Crystal record: In3Ga3AsSb5 (Cm)

This crystal was modelled from In3Ga3PSb5 (Cm; itself made from InSb by substitution) by replacing P by As.

Method
PBE: plane-wave DFT (VASP), gave the structure
PET-OMAD-S: machine-learned potential, relaxed for itself

Computing times, on virtual CPUs of a shared server
Method | k-points | One run
PBE (VASP) | 8×8×3 | 5.6 min on 16 CPUs
PET-OMAD-S | n/a | under 1 s on 1 CPU
One run is the wall time to compute the 12-atom cell from scratch, at fixed geometry with those k-points, plus any analysis of its bands, orbitals and charges, which differs between methods.

Properties
Method | Formation energy (eV/atom) | Volume per atom (Å³) | Bulk modulus (GPa)
PBE | −0.155 | 32.00 | n/a
PET-OMAD-S | −0.114 | 30.38 | 47

It has no band gap in PBE.

Stability
At 0 K, PET-OMAD-S finds no imaginary vibration in a supercell of 48 atoms.

Structure
The crystal is monoclinic (Cm). Its primitive cell in fractional coordinates:
a, b, c = 7.766, 7.766, 12.724 Å; α, β, γ = 114.08°, 114.08°, 33.59°
As 0.8379 0.8379 0.0425
Ga 0.9912 0.9912 0.0066
Ga 0.0021 0.0021 0.4953
Ga 0.6674 0.6674 0.33
In 0.3356 0.3356 0.6648
In 0.3339 0.3339 0.1602
In 0.6704 0.6704 0.8438
Sb 0.5077 0.5077 0.3785
Sb 0.498 0.498 0.8906
Sb 0.1604 0.1604 0.7029
Sb 0.8356 0.8356 0.5283
Sb 0.1598 0.1598 0.2064